Relaxed structures: MoSSe

In MoSSe, every Mo atom was replaced by V, W or Re. Each began in the structure of MoSSe, and the atoms and the lattice relaxed within its symmetry.

MoSSe (P3m1), relaxed in PBE+D3(BJ) (VASP):
{"group": "P3m1", "cell": {"a": 3.212, "c": 24.819}, "sites": [["Mo", "1a", 0, 0, 0.1284], ["Mo", "1a", 0, 0, 0.6192], ["Mo", "1c", "2/3", "1/3", 0.3783], ["Mo", "1c", "2/3", "1/3", 0.8691], ["S", "1a", 0, 0, 0.3161], ["S", "1a", 0, 0, 0.4406], ["S", "1a", 0, 0, 0.8075], ["S", "1c", "2/3", "1/3", 0.5576], ["Se", "1a", 0, 0, 0.9381], ["Se", "1c", "2/3", "1/3", 0.0599], ["Se", "1c", "2/3", "1/3", 0.1969], ["Se", "1c", "2/3", "1/3", 0.6882]]}

VSSe (P3m1), spin-polarized, relaxed in PBE+D3(BJ) (VASP):
{"group": "P3m1", "cell": {"a": 3.212, "c": 23.92}, "sites": [["S", "1a", 0, 0, 0.3182], ["S", "1a", 0, 0, 0.4402], ["S", "1a", 0, 0, 0.808], ["S", "1c", "2/3", "1/3", 0.5582], ["Se", "1a", 0, 0, 0.9363], ["Se", "1c", "2/3", "1/3", 0.0621], ["Se", "1c", "2/3", "1/3", 0.1973], ["Se", "1c", "2/3", "1/3", 0.6865], ["V", "1a", 0, 0, 0.1298], ["V", "1a", 0, 0, 0.6171], ["V", "1c", "2/3", "1/3", 0.3792], ["V", "1c", "2/3", "1/3", 0.867]]}

WSSe (P3m1), relaxed in PBE+D3(BJ) (VASP):
{"group": "P3m1", "cell": {"a": 3.215, "c": 24.923}, "sites": [["S", "1a", 0, 0, 0.316], ["S", "1a", 0, 0, 0.4407], ["S", "1a", 0, 0, 0.8074], ["S", "1c", "2/3", "1/3", 0.5575], ["Se", "1a", 0, 0, 0.9383], ["Se", "1c", "2/3", "1/3", 0.0597], ["Se", "1c", "2/3", "1/3", 0.197], ["Se", "1c", "2/3", "1/3", 0.6884], ["W", "1a", 0, 0, 0.1283], ["W", "1a", 0, 0, 0.6193], ["W", "1c", "2/3", "1/3", 0.3783], ["W", "1c", "2/3", "1/3", 0.8692]]}

ReSSe (P3m1), unstable to distortion according to a learned potential, relaxed in PBE+D3(BJ) (VASP):
{"group": "P3m1", "cell": {"a": 3.148, "c": 24.92}, "sites": [["Re", "1a", 0, 0, 0.1301], ["Re", "1a", 0, 0, 0.6158], ["Re", "1c", "2/3", "1/3", 0.378], ["Re", "1c", "2/3", "1/3", 0.8679], ["S", "1a", 0, 0, 0.3145], ["S", "1a", 0, 0, 0.4403], ["S", "1a", 0, 0, 0.8072], ["S", "1c", "2/3", "1/3", 0.5551], ["Se", "1a", 0, 0, 0.9415], ["Se", "1c", "2/3", "1/3", 0.0591], ["Se", "1c", "2/3", "1/3", 0.2008], ["Se", "1c", "2/3", "1/3", 0.6895]]}

VSSe (P3m1), held on the lattice of MoSSe, spin-polarized, relaxed in PBE+D3(BJ) (VASP):
{"group": "P3m1", "cell": {"a": 3.212, "c": 24.819}, "sites": [["S", "1a", 0, 0, 0.3203], ["S", "1a", 0, 0, 0.4387], ["S", "1a", 0, 0, 0.8093], ["S", "1c", "2/3", "1/3", 0.5599], ["Se", "1a", 0, 0, 0.9336], ["Se", "1c", "2/3", "1/3", 0.0647], ["Se", "1c", "2/3", "1/3", 0.1958], ["Se", "1c", "2/3", "1/3", 0.6842], ["V", "1a", 0, 0, 0.1304], ["V", "1a", 0, 0, 0.617], ["V", "1c", "2/3", "1/3", 0.3795], ["V", "1c", "2/3", "1/3", 0.8664]]}
